Relaxed structures: WSnTe4

In WSnTe4, every W atom was replaced by Mo or Re. Each began in the structure of WSnTe4, and the atoms and the lattice relaxed within its symmetry.

MoSnTe4 (P3m1), unstable to distortion according to a learned potential, relaxed in rev-vdW-DF2 (VASP):
{"group": "P3m1", "cell": {"a": 3.743, "c": 13.983}, "sites": [["Mo", "1c", "2/3", "1/3", 0.1272], ["Sn", "1b", "1/3", "2/3", 0.6231], ["Te", "1a", 0, 0, 0.0024], ["Te", "1a", 0, 0, 0.4746], ["Te", "1b", "1/3", "2/3", 0.2519], ["Te", "1c", "2/3", "1/3", 0.7708]]}
